Ta3NbWMo3 (Cmm2)

The starting structure is that of TaMo (Cmmm), with 1/4 of the Ta replaced by Nb and 1/4 of the Mo replaced by W in one ordered arrangement.

PBE: plane-wave DFT (Quantum ESPRESSO), gave the structure
PET-OMAD-S: machine-learned potential, relaxed for itself
AM05: plane-wave DFT (VASP), relaxed for itself

Computing times, on virtual CPUs of a shared server
Method | k-points | One run
PBE (Quantum ESPRESSO) | 13×13×2 | 5.3 min on 8 CPUs
AM05 (VASP) | 13×13×2 | not given
r2SCAN+rVV10 (VASP) | 13×13×2 | not given
PET-OMAD-S | n/a | under 1 s on 1 CPU
One run is the wall time to compute the 8-atom cell from scratch, at fixed geometry with those k-points, plus any analysis of its bands, orbitals and charges, which differs between methods.

The density of states is a broadened average over interpolated bands, and can be 20% or more from the value at the Fermi level itself. The k-mesh alone can make changes of about 3% in the density of states, so its trend here is hardly resolved.

Property | PBE | PET-OMAD-S | AM05
Formation energy (eV/atom) | −0.083 | −0.073 | −0.079
Volume per atom (Å³) | 16.87 | 16.39 | 16.31
Bulk modulus (GPa) | n/a | 218 | n/a
Density of states at E_F (states/eV per atom) | 0.71 | n/a | 0.66
Highest phonon at Γ (cm⁻¹) | n/a | 223 | n/a

It has no band gap in PBE, and the states at the Fermi level are mainly Ta d and Mo d.

At 0 K, local-orbital PBE in the program CP2K finds no imaginary vibration at the zone centre.

Orthorhombic, Cmm2 (No. 35), with a = 3.234 Å, b = 4.633 Å, c = 18.014 Å
Nb 2b (0, 1/2, 0.1238)
Mo 2a (0, 0, 0.9990), 2a (0, 0, 0.5008), 2a (0, 0, 0.7500)
Ta 2b (0, 1/2, 0.3762), 2b (0, 1/2, 0.6254), 2b (0, 1/2, 0.8746)
W 2a (0, 0, 0.2502)